Crystal record: Ge2Sn3Si2C (Amm2)

Ge2Sn3Si2C was built from Ge2Si5C (Amm2; itself made from Si by substitution) by replacing 60% of the Si by Sn in an ordered pattern.

How was it computed?
We optimised the atoms and lattice with plane-wave r2SCAN in our DFT code, keeping the symmetry. For comparison we relaxed it with the hybrid HSE06 (our DFT code) and PBEsol (our DFT code).

Computing times, on virtual CPUs of a shared AMD EPYC server
Method | k-points | One run
r2SCAN (our DFT code) | 10×6×6 | 1.8 min on 1 CPU
PBEsol (our DFT code) | 10×6×6 | 78 s on 1 CPU
r2SCAN+SOC (our DFT code) | 10×6×6 | 1.9 min on 2 CPUs
SCAN+rVV10 (VASP) | 10×6×6 | not given
HSE06 (our DFT code) | 8×5×5 | 84 s on 4 CPUs
One run is the wall time to compute the 8-atom cell from scratch, at fixed geometry with those k-points, plus any analysis of its bands, orbitals and charges, which differs between methods.

A machine-learned potential finds that this structure, once disturbed, distorts and gains at least 50 meV per atom. The formation energy's elemental references include diamond-cubic C. HSE06 tends to make a metal's bands too wide and its moments too large, so a GGA is often nearer to measurement. The density of states is a broadened average over interpolated bands, and can be 20% or more from the value at the Fermi level itself.

Where are the atoms?
The crystal is orthorhombic (Amm2). Its primitive cell in fractional coordinates:
a, b, c = 4.011, 7.007, 7.007 Å; α, β, γ = 70.91°, 90°, 90°
C 0 0.7494 0.7494
Si 0.5 0.661 0.661
Si 0.5 0.1209 0.1209
Sn 0.5 0.7451 0.2591
Sn 0.5 0.2591 0.7451
Sn 0 0.2519 0.2519
Ge 0 0.647 0.0655
Ge 0 0.0655 0.647

What is known of its stability?
At 0 K, r2SCAN finds it unstable, with imaginary vibration at the zone centre (down to 88i cm⁻¹), though local-orbital LDA in the program CP2K finds no imaginary vibration at the zone centre. In r2SCAN it is unstable against its elements.

What does the calculation predict?
Method | Formation energy (eV/atom) | Volume per atom (Å³) | Density of states within 0.4 eV of E_F (states/eV per atom)
r2SCAN | 0.520 | 23.26 | 0.24
HSE06 | 0.557 | 23.12 | 0.19
PBEsol | 0.486 | 22.83 | 0.30

It has no band gap in r2SCAN. It has none in HSE06 either. The tight-binding model GFN1-xTB has no result, as it relaxes the crystal to another structure.